Relaxed structures: Y2Zr2O7

A uniaxial stress strained Y2Zr2O7 along [001]. Positive strain is tensile. The atoms and the rest of the lattice relaxed, so that the only stress is the imposed one.

Y2Zr2O7 (Fd-3m), relaxed in HSE06 (VASP):
{"group": "Fd-3m", "origin": 2, "cell": {"a": 10.47}, "sites": [["O", "8b", 0.125, 0.125, 0.625], ["O", "48f", 0.0897, 0.375, 0.375], ["Y", "16d", 0, 0, 0.5], ["Zr", "16c", 0, 0, 0]]}

Y2Zr2O7 (Fd-3m), +1.2% uniaxial strain along [001], relaxed in HSE06 (VASP):
{"group": "I4_1/amd", "origin": 2, "cell": {"a": 7.382, "c": 10.596}, "sites": [["O", "4a", 0, 0.25, 0.875], ["O", "8e", 0, 0.25, 0.1601], ["O", "16g", 0.2142, 0.0358, 0.375], ["Y", "8c", 0, 0, 0], ["Zr", "8d", 0, 0, 0.5]]}

Y2Zr2O7 (Fd-3m), +1.2% uniaxial strain along [001], relaxed in PBEsol (Quantum ESPRESSO):
{"group": "I4_1/amd", "origin": 2, "cell": {"a": 7.354, "c": 10.557}, "sites": [["O", "4a", 0, 0.25, 0.875], ["O", "8e", 0, 0.25, 0.1586], ["O", "16g", 0.2156, 0.0344, 0.375], ["Y", "8c", 0, 0, 0], ["Zr", "8d", 0, 0, 0.5]]}

Y2Zr2O7 (Fd-3m), +1.2% uniaxial strain along [001], relaxed in r2SCAN (VASP):
{"group": "I4_1/amd", "origin": 2, "cell": {"a": 7.401, "c": 10.624}, "sites": [["O", "4a", 0, 0.25, 0.875], ["O", "8e", 0, 0.25, 0.1596], ["O", "16g", 0.2146, 0.0354, 0.375], ["Y", "8c", 0, 0, 0], ["Zr", "8d", 0, 0, 0.5]]}

Y2Zr2O7 (Fd-3m), +2.4% uniaxial strain along [001], relaxed in HSE06 (VASP):
{"group": "I4_1/amd", "origin": 2, "cell": {"a": 7.362, "c": 10.722}, "sites": [["O", "4a", 0, 0.25, 0.875], ["O", "8e", 0, 0.25, 0.16], ["O", "16g", 0.2136, 0.0364, 0.375], ["Y", "8c", 0, 0, 0], ["Zr", "8d", 0, 0, 0.5]]}

Y2Zr2O7 (Fd-3m), +2.4% uniaxial strain along [001], relaxed in PBEsol (Quantum ESPRESSO):
{"group": "I4_1/amd", "origin": 2, "cell": {"a": 7.333, "c": 10.682}, "sites": [["O", "4a", 0, 0.25, 0.875], ["O", "8e", 0, 0.25, 0.1584], ["O", "16g", 0.215, 0.035, 0.375], ["Y", "8c", 0, 0, 0], ["Zr", "8d", 0, 0, 0.5]]}

Y2Zr2O7 (Fd-3m), +2.4% uniaxial strain along [001], relaxed in r2SCAN (VASP):
{"group": "I4_1/amd", "origin": 2, "cell": {"a": 7.38, "c": 10.749}, "sites": [["O", "4a", 0, 0.25, 0.875], ["O", "8e", 0, 0.25, 0.1595], ["O", "16g", 0.2141, 0.0359, 0.375], ["Y", "8c", 0, 0, 0], ["Zr", "8d", 0, 0, 0.5]]}

Y2Zr2O7 (Fd-3m), +3.6% uniaxial strain along [001], relaxed in HSE06 (VASP):
{"group": "I4_1/amd", "origin": 2, "cell": {"a": 7.342, "c": 10.847}, "sites": [["O", "4a", 0, 0.25, 0.875], ["O", "8e", 0, 0.25, 0.16], ["O", "16g", 0.2131, 0.0369, 0.375], ["Y", "8c", 0, 0, 0], ["Zr", "8d", 0, 0, 0.5]]}

Y2Zr2O7 (Fd-3m), +3.6% uniaxial strain along [001], relaxed in PBEsol (Quantum ESPRESSO):
{"group": "I4_1/amd", "origin": 2, "cell": {"a": 7.313, "c": 10.807}, "sites": [["O", "4a", 0, 0.25, 0.875], ["O", "8e", 0, 0.25, 0.1584], ["O", "16g", 0.2145, 0.0355, 0.375], ["Y", "8c", 0, 0, 0], ["Zr", "8d", 0, 0, 0.5]]}

Y2Zr2O7 (Fd-3m), +3.6% uniaxial strain along [001], relaxed in r2SCAN (VASP):
{"group": "I4_1/amd", "origin": 2, "cell": {"a": 7.36, "c": 10.875}, "sites": [["O", "4a", 0, 0.25, 0.875], ["O", "8e", 0, 0.25, 0.1595], ["O", "16g", 0.2135, 0.0365, 0.375], ["Y", "8c", 0, 0, 0], ["Zr", "8d", 0, 0, 0.5]]}

Y2Zr2O7 (Fd-3m), +3.6% uniaxial strain along [001], other dimensions held, relaxed in HSE06 (VASP):
{"group": "I4_1/amd", "origin": 2, "cell": {"a": 7.404, "c": 10.847}, "sites": [["O", "4a", 0, 0.25, 0.875], ["O", "8e", 0, 0.25, 0.161], ["O", "16g", 0.2126, 0.0374, 0.375], ["Y", "8c", 0, 0, 0], ["Zr", "8d", 0, 0, 0.5]]}

Y2Zr2O7 (Fd-3m), +3.6% uniaxial strain along [001], other dimensions held, relaxed in PBEsol (Quantum ESPRESSO):
{"group": "I4_1/amd", "origin": 2, "cell": {"a": 7.376, "c": 10.807}, "sites": [["O", "4a", 0, 0.25, 0.875], ["O", "8e", 0, 0.25, 0.1595], ["O", "16g", 0.2139, 0.0361, 0.375], ["Y", "8c", 0, 0, 0], ["Zr", "8d", 0, 0, 0.5]]}

Y2Zr2O7 (Fd-3m), +3.6% uniaxial strain along [001], other dimensions held, relaxed in r2SCAN (VASP):
{"group": "I4_1/amd", "origin": 2, "cell": {"a": 7.423, "c": 10.875}, "sites": [["O", "4a", 0, 0.25, 0.875], ["O", "8e", 0, 0.25, 0.1605], ["O", "16g", 0.213, 0.037, 0.375], ["Y", "8c", 0, 0, 0], ["Zr", "8d", 0, 0, 0.5]]}
